Relaxed structures: Hf3TiO8

In Hf3TiO8, every Ti atom was replaced by V or Sn. Each began in the structure of Hf3TiO8, and the atoms and the lattice relaxed within its symmetry.

Hf3TiO8 (R-3m), unstable to distortion according to a learned potential, relaxed in r2SCAN (VASP):
{"group": "R-3m", "cell": {"a": 3.534, "c": 34.249}, "sites": [["Hf", "3b", 0, 0, 0.5], ["Hf", "6c", 0, 0, 0.2525], ["O", "6c", 0, 0, 0.0595], ["O", "6c", 0, 0, 0.1882], ["O", "6c", 0, 0, 0.3151], ["O", "6c", 0, 0, 0.4357], ["Ti", "3a", 0, 0, 0]]}

Hf3VO8 (R-3m), spin-polarized, unstable to distortion according to a learned potential, relaxed in PBEsol (VASP):
{"group": "R-3m", "cell": {"a": 3.51, "c": 34.02}, "sites": [["Hf", "3b", 0, 0, 0.5], ["Hf", "6c", 0, 0, 0.2534], ["O", "6c", 0, 0, 0.0586], ["O", "6c", 0, 0, 0.1886], ["O", "6c", 0, 0, 0.3168], ["O", "6c", 0, 0, 0.4353], ["V", "3a", 0, 0, 0]]}

Hf3SnO8 (R-3m), unstable to distortion according to a learned potential, relaxed in r2SCAN (VASP):
{"group": "R-3m", "cell": {"a": 3.546, "c": 35.406}, "sites": [["Hf", "3b", 0, 0, 0.5], ["Hf", "6c", 0, 0, 0.2492], ["O", "6c", 0, 0, 0.0632], ["O", "6c", 0, 0, 0.1874], ["O", "6c", 0, 0, 0.3119], ["O", "6c", 0, 0, 0.4383], ["Sn", "3a", 0, 0, 0]]}

Hf3SnO8 (R-3m), unstable to distortion according to a learned potential, relaxed in PBEsol (VASP):
{"group": "R-3m", "cell": {"a": 3.535, "c": 35.463}, "sites": [["Hf", "3b", 0, 0, 0.5], ["Hf", "6c", 0, 0, 0.2488], ["O", "6c", 0, 0, 0.0636], ["O", "6c", 0, 0, 0.1874], ["O", "6c", 0, 0, 0.3116], ["O", "6c", 0, 0, 0.4386], ["Sn", "3a", 0, 0, 0]]}
